Relaxed structures: SiAsS3

In SiAsS3, every Si atom was replaced by Ge or Sn. Each began in the structure of SiAsS3, and the atoms and the lattice relaxed within its symmetry.

SiAsS3 (C2/m), unstable to distortion according to a learned potential, relaxed in rev-vdW-DF2 (VASP):
{"group": "C2/m", "cell": {"a": 13.399, "b": 3.475, "c": 9.564, "beta": 96.82}, "sites": [["As", "4i", 0.0928, 0.5, 0.9555], ["S", "4i", 0.0643, 0, 0.7589], ["S", "4i", 0.1341, 0.5, 0.4451], ["S", "4i", 0.1752, 0, 0.1333], ["Si", "4i", 0.0933, 0, 0.3114]]}

SiAsS3 (C2/m), unstable to distortion according to a learned potential, relaxed in LDA (GPAW):
{"group": "C2/m", "cell": {"a": 13.141, "b": 3.428, "c": 9.374, "beta": 95.82}, "sites": [["As", "4i", 0.0933, 0.5, 0.9522], ["S", "4i", 0.0648, 0, 0.7563], ["S", "4i", 0.1361, 0.5, 0.4459], ["S", "4i", 0.1757, 0, 0.1274], ["Si", "4i", 0.0943, 0, 0.3112]]}

SiAsS3 (C2/m), unstable to distortion according to a learned potential, relaxed in vdW-DF-cx (SIESTA):
{"group": "C2/m", "cell": {"a": 13.375, "b": 3.49, "c": 9.564, "beta": 96.62}, "sites": [["As", "4i", 0.093, 0.5, 0.9562], ["S", "4i", 0.0673, 0, 0.7575], ["S", "4i", 0.1336, 0.5, 0.4494], ["S", "4i", 0.176, 0, 0.1345], ["Si", "4i", 0.0918, 0, 0.3139]]}

GeAsS3 (C2/m), unstable to distortion according to a learned potential, relaxed in rev-vdW-DF2 (VASP):
{"group": "C2/m", "cell": {"a": 13.474, "b": 3.559, "c": 9.635, "beta": 97.09}, "sites": [["As", "4i", 0.0937, 0.5, 0.9574], ["Ge", "4i", 0.0927, 0, 0.3179], ["S", "4i", 0.0703, 0, 0.7646], ["S", "4i", 0.1359, 0.5, 0.4589], ["S", "4i", 0.1755, 0, 0.1303]]}

GeAsS3 (C2/m), unstable to distortion according to a learned potential, relaxed in LDA (GPAW):
{"group": "C2/m", "cell": {"a": 13.158, "b": 3.506, "c": 9.388, "beta": 96.64}, "sites": [["As", "4i", 0.0946, 0.5, 0.9554], ["Ge", "4i", 0.094, 0, 0.321], ["S", "4i", 0.0711, 0, 0.7618], ["S", "4i", 0.1377, 0.5, 0.4646], ["S", "4i", 0.1768, 0, 0.1283]]}

SnAsS3 (C2/m), unstable to distortion according to a learned potential, relaxed in rev-vdW-DF2 (VASP):
{"group": "C2/m", "cell": {"a": 13.88, "b": 3.732, "c": 9.598, "beta": 102.68}, "sites": [["As", "4i", 0.0929, 0.5, 0.9673], ["S", "4i", 0.0679, 0, 0.78], ["S", "4i", 0.1372, 0.5, 0.511], ["S", "4i", 0.1836, 0, 0.1412], ["Sn", "4i", 0.1066, 0, 0.3441]]}

SnAsS3 (C2/m), unstable to distortion according to a learned potential, relaxed in LDA (GPAW):
{"group": "C2/m", "cell": {"a": 13.352, "b": 3.68, "c": 9.319, "beta": 103.3}, "sites": [["As", "4i", 0.0928, 0.5, 0.9615], ["S", "4i", 0.0622, 0, 0.7733], ["S", "4i", 0.1391, 0.5, 0.5227], ["S", "4i", 0.1883, 0, 0.136], ["Sn", "4i", 0.1197, 0, 0.3509]]}

SnAsS3 (C2/m), unstable to distortion according to a learned potential, relaxed in vdW-DF-cx (SIESTA):
{"group": "C2/m", "cell": {"a": 13.625, "b": 3.761, "c": 9.569, "beta": 103.65}, "sites": [["As", "4i", 0.0918, 0.5, 0.9625], ["S", "4i", 0.0625, 0, 0.7732], ["S", "4i", 0.1386, 0.5, 0.5236], ["S", "4i", 0.1892, 0, 0.1378], ["Sn", "4i", 0.1204, 0, 0.3516]]}

GeAsS3 (C2/m), held on the lattice of SiAsS3, relaxed in r2SCAN+rVV10 (VASP):
{"group": "C2/m", "cell": {"a": 13.5, "b": 3.458, "c": 9.586, "beta": 96.94}, "sites": [["As", "4i", 0.0928, 0.5, 0.9584], ["Ge", "4i", 0.0928, 0, 0.319], ["S", "4i", 0.0677, 0, 0.765], ["S", "4i", 0.1345, 0.5, 0.4612], ["S", "4i", 0.1747, 0, 0.1329]]}

GeAsS3 (C2/m), held on the lattice of SiAsS3, relaxed in rev-vdW-DF2 (VASP):
{"group": "C2/m", "cell": {"a": 13.397, "b": 3.475, "c": 9.566, "beta": 96.83}, "sites": [["As", "4i", 0.0944, 0.5, 0.958], ["Ge", "4i", 0.0928, 0, 0.3216], ["S", "4i", 0.0707, 0, 0.7626], ["S", "4i", 0.1354, 0.5, 0.466], ["S", "4i", 0.1774, 0, 0.1341]]}

GeAsS3 (C2/m), held on the lattice of SiAsS3, relaxed in LDA (GPAW):
{"group": "C2/m", "cell": {"a": 13.14, "b": 3.427, "c": 9.374, "beta": 95.75}, "sites": [["As", "4i", 0.0948, 0.5, 0.9547], ["Ge", "4i", 0.0932, 0, 0.3218], ["S", "4i", 0.0715, 0, 0.7595], ["S", "4i", 0.1368, 0.5, 0.4672], ["S", "4i", 0.1773, 0, 0.1287]]}
